Relaxed structures: PdCoO2

In PdCoO2, one Co atom in 7 was replaced by Ni, Sn or Te. All runs used one cell of 28 atoms, in which the atoms and the lattice relaxed.

Ni substituting for Co in PdCoO2 (R-3m), 1 in 7, spin-polarized, relaxed in r2SCAN:
{"group": "R-3", "cell": {"a": 7.503, "c": 17.766}, "sites": [["Co", "18f", 0.0469, 0.237, 0.6666], ["Ni", "3a", 0, 0, 0], ["O", "6c", 0, 0, 0.3876], ["O", "18f", 0.0472, 0.2377, 0.2794], ["O", "18f", 0.0487, 0.245, 0.055], ["Pd", "3b", 0, 0, 0.5], ["Pd", "18f", 0.0473, 0.2419, 0.1667]]}

Ni substituting for Co in PdCoO2 (R-3m), 1 in 7, spin-polarized, relaxed in PBEsol:
{"group": "R-3", "cell": {"a": 7.463, "c": 17.653}, "sites": [["Co", "18f", 0.0472, 0.2375, 0.6666], ["Ni", "3a", 0, 0, 0], ["O", "6c", 0, 0, 0.3875], ["O", "18f", 0.0474, 0.2378, 0.2794], ["O", "18f", 0.0482, 0.2416, 0.0547], ["Pd", "3b", 0, 0, 0.5], ["Pd", "18f", 0.0474, 0.2395, 0.1668]]}

Ni substituting for Co in PdCoO2 (R-3m), 1 in 7, spin-polarized, relaxed in HSE06:
{"group": "R-3", "cell": {"a": 7.529, "c": 17.612}, "sites": [["Co", "18f", 0.0463, 0.2364, 0.6666], ["Ni", "3a", 0, 0, 0], ["O", "6c", 0, 0, 0.3878], ["O", "18f", 0.0467, 0.2376, 0.2793], ["O", "18f", 0.0498, 0.2505, 0.0555], ["Pd", "3b", 0, 0, 0.5], ["Pd", "18f", 0.0475, 0.2442, 0.1667]]}

Sn substituting for Co in PdCoO2 (R-3m), 1 in 7, relaxed in r2SCAN:
{"group": "R-3", "cell": {"a": 7.603, "c": 17.965}, "sites": [["Co", "18f", 0.0428, 0.8114, 0.6664], ["O", "6c", 0, 0, 0.3874], ["O", "18f", 0.0467, 0.8099, 0.2804], ["O", "18f", 0.0505, 0.7964, 0.0561], ["Pd", "3b", 0, 0, 0.5], ["Pd", "18f", 0.0481, 0.8054, 0.1689], ["Sn", "3a", 0, 0, 0]]}

Sn substituting for Co in PdCoO2 (R-3m), 1 in 7, relaxed in PBEsol:
{"group": "R-3", "cell": {"a": 7.579, "c": 17.825}, "sites": [["Co", "18f", 0.0426, 0.8115, 0.6663], ["O", "6c", 0, 0, 0.3877], ["O", "18f", 0.0468, 0.8099, 0.2803], ["O", "18f", 0.0508, 0.7945, 0.0565], ["Pd", "3b", 0, 0, 0.5], ["Pd", "18f", 0.0483, 0.8053, 0.1691], ["Sn", "3a", 0, 0, 0]]}

Sn substituting for Co in PdCoO2 (R-3m), 1 in 7, relaxed in HSE06:
{"group": "R-3", "cell": {"a": 7.609, "c": 17.818}, "sites": [["Co", "18f", 0.0428, 0.2315, 0.6665], ["O", "6c", 0, 0, 0.3871], ["O", "18f", 0.0467, 0.2368, 0.2805], ["O", "18f", 0.0505, 0.2538, 0.0557], ["Pd", "3b", 0, 0, 0.5], ["Pd", "18f", 0.0479, 0.2428, 0.1685], ["Sn", "3a", 0, 0, 0]]}

Te substituting for Co in PdCoO2 (R-3m), 1 in 7, relaxed in r2SCAN:
{"group": "R-3", "cell": {"a": 7.646, "c": 18.07}, "sites": [["Co", "18f", 0.0415, 0.2297, 0.6662], ["O", "6c", 0, 0, 0.3874], ["O", "18f", 0.0461, 0.2362, 0.2809], ["O", "18f", 0.0514, 0.2599, 0.0573], ["Pd", "3b", 0, 0, 0.5], ["Pd", "18f", 0.0478, 0.2442, 0.1698], ["Te", "3a", 0, 0, 0]]}

Te substituting for Co in PdCoO2 (R-3m), 1 in 7, relaxed in PBEsol:
{"group": "R-3", "cell": {"a": 7.614, "c": 17.927}, "sites": [["Co", "18f", 0.0416, 0.23, 0.6662], ["O", "6c", 0, 0, 0.3877], ["O", "18f", 0.0461, 0.2362, 0.2807], ["O", "18f", 0.0516, 0.2609, 0.0577], ["Pd", "3b", 0, 0, 0.5], ["Pd", "18f", 0.0481, 0.2437, 0.1699], ["Te", "3a", 0, 0, 0]]}

Te substituting for Co in PdCoO2 (R-3m), 1 in 7, relaxed in HSE06:
{"group": "R-3", "cell": {"a": 7.669, "c": 17.865}, "sites": [["Co", "18f", 0.0409, 0.229, 0.6664], ["O", "6c", 0, 0, 0.3871], ["O", "18f", 0.0459, 0.2361, 0.2808], ["O", "18f", 0.0525, 0.2648, 0.0569], ["Pd", "3b", 0, 0, 0.5], ["Pd", "18f", 0.0476, 0.2452, 0.169], ["Te", "3a", 0, 0, 0]]}
